Relaxed structures: Co4PtNi3

The amount of Mn in Co4PtNi3 was varied, by putting it in place of one Co atom (site 2 of 4) in cells of 32 and 8 atoms. In each cell the atoms and the lattice relaxed.

Co4PtNi3 (R3m), spin-polarized, relaxed in r2SCAN:
{"group": "R3m", "cell": {"a": 2.543, "c": 49.126}, "sites": [["Co", "3a", 0, 0, 0.1251], ["Co", "3a", 0, 0, 0.3769], ["Co", "3a", 0, 0, 0.4989], ["Co", "3a", 0, 0, 0.873], ["Ni", "3a", 0, 0, 0.0039], ["Ni", "3a", 0, 0, 0.2462], ["Ni", "3a", 0, 0, 0.751], ["Pt", "3a", 0, 0, 0.625]]}

Mn substituting for Co (site 2 of 4) in Co4PtNi3 (R3m), 6.25% Mn, spin-polarized, relaxed in r2SCAN:
{"group": "R3m", "cell": {"a": 5.105, "c": 49.162}, "sites": [["Co", "3a", 0, 0, 0.376], ["Co", "3a", 0, 0, 0.4987], ["Co", "3a", 0, 0, 0.8735], ["Co", "9b", 0.0001, 0.5, 0.1249], ["Co", "9b", 0.0001, 0.5, 0.3766], ["Co", "9b", 0.0057, 0.5029, 0.5002], ["Co", "9b", 0.1672, 0.3345, 0.2067], ["Mn", "3a", 0, 0, 0.1248], ["Ni", "3a", 0, 0, 0.0036], ["Ni", "3a", 0, 0, 0.2464], ["Ni", "3a", 0, 0, 0.7512], ["Ni", "9b", 0.0001, 0.5, 0.2466], ["Ni", "9b", 0.1669, 0.3339, 0.3369], ["Ni", "9b", 0.1698, 0.3396, 0.0835], ["Pt", "3a", 0, 0, 0.6251], ["Pt", "9b", 0.1667, 0.3334, "23/24"]]}

Mn substituting for Co (site 2 of 4) in Co4PtNi3 (R3m), 6.25% Mn, spin-polarized, relaxed in PBEsol:
{"group": "R3m", "cell": {"a": 5.072, "c": 48.614}, "sites": [["Co", "3a", 0, 0, 0.1269], ["Co", "3a", 0, 0, 0.5014], ["Co", "3a", 0, 0, 0.6235], ["Co", "9b", 0.0002, 0.5001, 0.6232], ["Co", "9b", 0.0009, 0.5005, 0.1272], ["Co", "9b", 0.0025, 0.5012, 0.8748], ["Co", "9b", 0.1702, 0.3404, 0.8337], ["Mn", "3a", 0, 0, 0.8749], ["Ni", "3a", 0, 0, 0.2489], ["Ni", "3a", 0, 0, 0.7539], ["Ni", "3a", 0, 0, 0.9963], ["Ni", "9b", 0.0001, 0.5001, 0.9963], ["Ni", "9b", 0.0034, 0.5017, 0.2493], ["Ni", "9b", 0.1667, 0.3334, 0.087], ["Pt", "3a", 0, 0, 0.375], ["Pt", "9b", 0, 0.5, 0.3751]]}

Mn substituting for Co (site 2 of 4) in Co4PtNi3 (R3m), 25% Mn, spin-polarized, relaxed in r2SCAN:
8
Lattice="1.2957 2.2442 0 -1.2957 2.2442 0 0 -1.4961 16.2901" pbc="T T T"
Ni 0 0 0.166
Co 0 1.496 2.085
Ni 0 2.992 4.077
Mn 0 0 6.103
Co 0 1.496 8.166
Co 0 2.992 10.112
Ni 0 0 12.054
Pt 0 1.496 14.253

Mn substituting for Co (site 2 of 4) in Co4PtNi3 (R3m), 25% Mn, spin-polarized, relaxed in PBEsol:
8
Lattice="1.261 2.1841 0 -1.261 2.1841 0 0 -1.4561 16.2129" pbc="T T T"
Ni 0 0 0.195
Co 0 1.456 2.126
Ni 0 2.912 4.127
Mn 0 0 6.106
Co 0 1.456 8.03
Co 0 2.912 10.018
Ni 0 0 11.96
Pt 0 1.456 14.183
